Relaxed structures: OsSi

Films of OsSi with (001) faces were cut to different thicknesses. Each has the bulk's composition, and bare surfaces. The in-plane lattice was held at the bulk's, and all atoms relaxed.

The (001) surface of OsSi (P213), 11.9 Å film, relaxed in PBEsol:
20
Lattice="4.7429 0 0 0 4.7429 0 0 0 24.0494" pbc="T T F"
Si 1.439 3.975 6.675
Os 0.685 1.597 6.947
Os 3.052 0.63 7.904
Si 3.887 3.132 7.894
Si 0.86 0.737 9.063
Os 1.772 3.047 9.138
Os 4.107 4.088 10.26
Si 3.186 1.587 10.365
Si 1.558 3.967 11.336
Os 0.618 1.726 11.433
Os 2.99 0.646 12.616
Si 3.93 3.147 12.713
Si 0.815 0.784 13.684
Os 1.736 3.026 13.789
Os 4.144 4.067 14.911
Si 3.231 1.635 14.986
Os 0.681 1.742 16.145
Si 1.516 3.982 16.156
Os 3.057 0.775 17.102
Si 3.81 3.139 17.375
